Relaxed structures: NaSrInF6

Hydrostatic pressure was applied to NaSrInF6. The atoms and the lattice relaxed at each pressure.

NaSrInF6 (P312), relaxed in r2SCAN (our DFT code):
{"group": "P312", "cell": {"a": 5.668, "c": 5.141}, "sites": [["F", "6l", 0.3587, 0.0289, 0.7761], ["In", "1e", "2/3", "1/3", 0], ["Na", "1a", 0, 0, 0], ["Sr", "1d", "1/3", "2/3", 0.5]]}

NaSrInF6 (P312), relaxed in rMS-RPBEl (VASP):
{"group": "P312", "cell": {"a": 5.809, "c": 5.301}, "sites": [["F", "6l", 0.3643, 0.0298, 0.7783], ["In", "1e", "2/3", "1/3", 0], ["Na", "1a", 0, 0, 0], ["Sr", "1d", "1/3", "2/3", 0.5]]}

NaSrInF6 (P312), relaxed in optB88-vdW (CP2K):
{"group": "P312", "cell": {"a": 5.734, "c": 5.123}, "sites": [["F", "6l", 0.3561, 0.028, 0.7723], ["In", "1e", "2/3", "1/3", 0], ["Na", "1a", 0, 0, 0], ["Sr", "1d", "1/3", "2/3", 0.5]]}

NaSrInF6 (P312), at 2.5 GPa, relaxed in r2SCAN (our DFT code):
{"group": "P312", "cell": {"a": 5.618, "c": 5.007}, "sites": [["F", "6l", 0.3548, 0.0299, 0.7719], ["In", "1e", "2/3", "1/3", 0], ["Na", "1a", 0, 0, 0], ["Sr", "1d", "1/3", "2/3", 0.5]]}

NaSrInF6 (P312), at 2.5 GPa, relaxed in PBEsol (our DFT code):
{"group": "P312", "cell": {"a": 5.629, "c": 4.986}, "sites": [["F", "6l", 0.356, 0.0282, 0.7709], ["In", "1e", "2/3", "1/3", 0], ["Na", "1a", 0, 0, 0], ["Sr", "1d", "1/3", "2/3", 0.5]]}

NaSrInF6 (P312), at 2.5 GPa, relaxed in LDA (Quantum ESPRESSO):
{"group": "P312", "cell": {"a": 5.559, "c": 4.848}, "sites": [["F", "6l", 0.354, 0.029, 0.7689], ["In", "1e", "2/3", "1/3", 0], ["Na", "1a", 0, 0, 0], ["Sr", "1d", "1/3", "2/3", 0.5]]}

NaSrInF6 (P312), at 2.5 GPa, relaxed in rMS-RPBEl (VASP):
{"group": "P312", "cell": {"a": 5.733, "c": 5.163}, "sites": [["F", "6l", 0.3595, 0.0297, 0.7744], ["In", "1e", "2/3", "1/3", 0], ["Na", "1a", 0, 0, 0], ["Sr", "1d", "1/3", "2/3", 0.5]]}

NaSrInF6 (P312), at 2.5 GPa, relaxed in optB88-vdW (CP2K):
{"group": "P312", "cell": {"a": 5.685, "c": 4.982}, "sites": [["F", "6l", 0.3521, 0.0283, 0.7692], ["In", "1e", "2/3", "1/3", 0], ["Na", "1a", 0, 0, 0], ["Sr", "1d", "1/3", "2/3", 0.5]]}

NaSrInF6 (P312), at 5 GPa, relaxed in r2SCAN (our DFT code):
{"group": "P312", "cell": {"a": 5.588, "c": 4.869}, "sites": [["F", "6l", 0.3518, 0.0312, 0.7676], ["In", "1e", "2/3", "1/3", 0], ["Na", "1a", 0, 0, 0], ["Sr", "1d", "1/3", "2/3", 0.5]]}

NaSrInF6 (P312), at 5 GPa, relaxed in PBEsol (our DFT code):
{"group": "P312", "cell": {"a": 5.598, "c": 4.843}, "sites": [["F", "6l", 0.3527, 0.0295, 0.7666], ["In", "1e", "2/3", "1/3", 0], ["Na", "1a", 0, 0, 0], ["Sr", "1d", "1/3", "2/3", 0.5]]}

NaSrInF6 (P312), at 5 GPa, relaxed in LDA (Quantum ESPRESSO):
{"group": "P312", "cell": {"a": 5.549, "c": 4.686}, "sites": [["F", "6l", 0.3514, 0.0308, 0.764], ["In", "1e", "2/3", "1/3", 0], ["Na", "1a", 0, 0, 0], ["Sr", "1d", "1/3", "2/3", 0.5]]}

NaSrInF6 (P312), at 5 GPa, relaxed in rMS-RPBEl (VASP):
{"group": "P312", "cell": {"a": 5.678, "c": 5.036}, "sites": [["F", "6l", 0.3557, 0.0303, 0.7707], ["In", "1e", "2/3", "1/3", 0], ["Na", "1a", 0, 0, 0], ["Sr", "1d", "1/3", "2/3", 0.5]]}

NaSrInF6 (P312), at 5 GPa, relaxed in optB88-vdW (CP2K):
{"group": "P312", "cell": {"a": 5.657, "c": 4.841}, "sites": [["F", "6l", 0.349, 0.0278, 0.7666], ["In", "1e", "2/3", "1/3", 0], ["Na", "1a", 0, 0, 0], ["Sr", "1d", "1/3", "2/3", 0.5]]}

NaSrInF6 (P312), at 7.5 GPa, relaxed in r2SCAN (our DFT code):
{"group": "P312", "cell": {"a": 5.577, "c": 4.721}, "sites": [["F", "6l", 0.3495, 0.0326, 0.7633], ["In", "1e", "2/3", "1/3", 0], ["Na", "1a", 0, 0, 0], ["Sr", "1d", "1/3", "2/3", 0.5]]}

NaSrInF6 (P312), at 7.5 GPa, relaxed in PBEsol (our DFT code):
{"group": "P312", "cell": {"a": 5.587, "c": 4.689}, "sites": [["F", "6l", 0.3502, 0.0308, 0.7622], ["In", "1e", "2/3", "1/3", 0], ["Na", "1a", 0, 0, 0], ["Sr", "1d", "1/3", "2/3", 0.5]]}

NaSrInF6 (P312), at 7.5 GPa, relaxed in LDA (Quantum ESPRESSO):
{"group": "P312", "cell": {"a": 5.562, "c": 4.503}, "sites": [["F", "6l", 0.3494, 0.0322, 0.7593], ["In", "1e", "2/3", "1/3", 0], ["Na", "1a", 0, 0, 0], ["Sr", "1d", "1/3", "2/3", 0.5]]}

NaSrInF6 (P312), at 7.5 GPa, relaxed in rMS-RPBEl (VASP):
{"group": "P312", "cell": {"a": 5.637, "c": 4.918}, "sites": [["F", "6l", 0.3527, 0.0311, 0.767], ["In", "1e", "2/3", "1/3", 0], ["Na", "1a", 0, 0, 0], ["Sr", "1d", "1/3", "2/3", 0.5]]}

NaSrInF6 (P312), at 7.5 GPa, relaxed in optB88-vdW (CP2K):
{"group": "P312", "cell": {"a": 5.645, "c": 4.666}, "sites": [["F", "6l", 0.3457, 0.0313, 0.7598], ["In", "1e", "2/3", "1/3", 0], ["Na", "1a", 0, 0, 0], ["Sr", "1d", "1/3", "2/3", 0.5]]}

NaSrInF6 (P312), at 10 GPa, relaxed in r2SCAN (our DFT code):
{"group": "P312", "cell": {"a": 5.582, "c": 4.561}, "sites": [["F", "6l", 0.3477, 0.0336, 0.7593], ["In", "1e", "2/3", "1/3", 0], ["Na", "1a", 0, 0, 0], ["Sr", "1d", "1/3", "2/3", 0.5]]}

NaSrInF6 (P312), at 10 GPa, relaxed in PBEsol (our DFT code):
{"group": "P312", "cell": {"a": 5.595, "c": 4.52}, "sites": [["F", "6l", 0.3482, 0.0318, 0.7582], ["In", "1e", "2/3", "1/3", 0], ["Na", "1a", 0, 0, 0], ["Sr", "1d", "1/3", "2/3", 0.5]]}

NaSrInF6 (P312), at 10 GPa, relaxed in LDA (Quantum ESPRESSO):
{"group": "P312", "cell": {"a": 5.594, "c": 4.304}, "sites": [["F", "6l", 0.348, 0.0326, 0.7554], ["In", "1e", "2/3", "1/3", 0], ["Na", "1a", 0, 0, 0], ["Sr", "1d", "1/3", "2/3", 0.5]]}

NaSrInF6 (P312), at 10 GPa, relaxed in rMS-RPBEl (VASP):
{"group": "P312", "cell": {"a": 5.615, "c": 4.791}, "sites": [["F", "6l", 0.3502, 0.032, 0.7634], ["In", "1e", "2/3", "1/3", 0], ["Na", "1a", 0, 0, 0], ["Sr", "1d", "1/3", "2/3", 0.5]]}

NaSrInF6 (P312), at 10 GPa, relaxed in optB88-vdW (CP2K):
{"group": "P312", "cell": {"a": 5.661, "c": 4.488}, "sites": [["F", "6l", 0.3441, 0.0316, 0.7566], ["In", "1e", "2/3", "1/3", 0], ["Na", "1a", 0, 0, 0], ["Sr", "1d", "1/3", "2/3", 0.5]]}
